Computed properties of Ga4Al2P5N (C2)

Ga4Al2P5N was modelled from Ga2AlAs3 (I-4m2; itself made from GaAs by substitution) by replacing As by N, then replacing 83.3% of the N by P in an ordered pattern.

Method
r2SCAN: meta-GGA DFT (our DFT code), gave the structure
mBJ: DFT with a model potential (VASP), at the r2SCAN geometry
PBEsol: plane-wave DFT (our DFT code), relaxed for itself

Computing times, on virtual CPUs of a shared Intel Xeon (Granite Rapids) server
Method | k-points | One run
r2SCAN (our DFT code) | 6×6×6 | 3.8 min on 2 CPUs
PBEsol (our DFT code) | 6×6×6 | 3.5 min on 1 CPU
mBJ (VASP) | 6×6×6 | not given
One run is the wall time to compute the 12-atom cell from scratch, at fixed geometry with those k-points, plus any analysis of its bands, orbitals and charges, which differs between methods.

The formation energy's elemental references include orthorhombic P.

Structure
The crystal is monoclinic (C2). Its primitive cell in POSCAR format:
Ga4Al2P5N
1.0
-3.7431 3.7485 0
-3.7459 -3.7512 0
1.8729 1.8756 7.8643
Al Ga N P
2 4 1 5
Direct
0.9644 0.9567 0.9771
0.5356 0.5204 0.9771
0.4849 0.1668 0.3322
0.0151 0.6654 0.3322
0.9733 0.3656 0.6866
0.5267 0.821 0.6866
0.75 0.6697 0.8394
0.25 0.1695 0.839
0.75 0.0023 0.5047
0.25 0.5076 0.5152
0.75 0.33 0.16
0.25 0.825 0.15

Stability
At 0 K, r2SCAN finds no imaginary vibration at the zone centre. Its r2SCAN energy of mixing from Ga2AlN3 and Ga2AlP3 in the I-4m2 structure is +82 meV/atom.

Properties
Band gap (eV): r2SCAN gives 1.32, mBJ gives 1.83, PBEsol gives 0.87
Formation energy (eV/atom): r2SCAN gives −0.578, PBEsol gives −0.462
Volume per atom (Å³): r2SCAN gives 18.40, PBEsol gives 18.30
Mean static permittivity: r2SCAN gives 11.6
Bulk modulus (GPa): PBEsol gives 96

In r2SCAN the gap is direct in this ordered cell; the valence edge is mainly P p.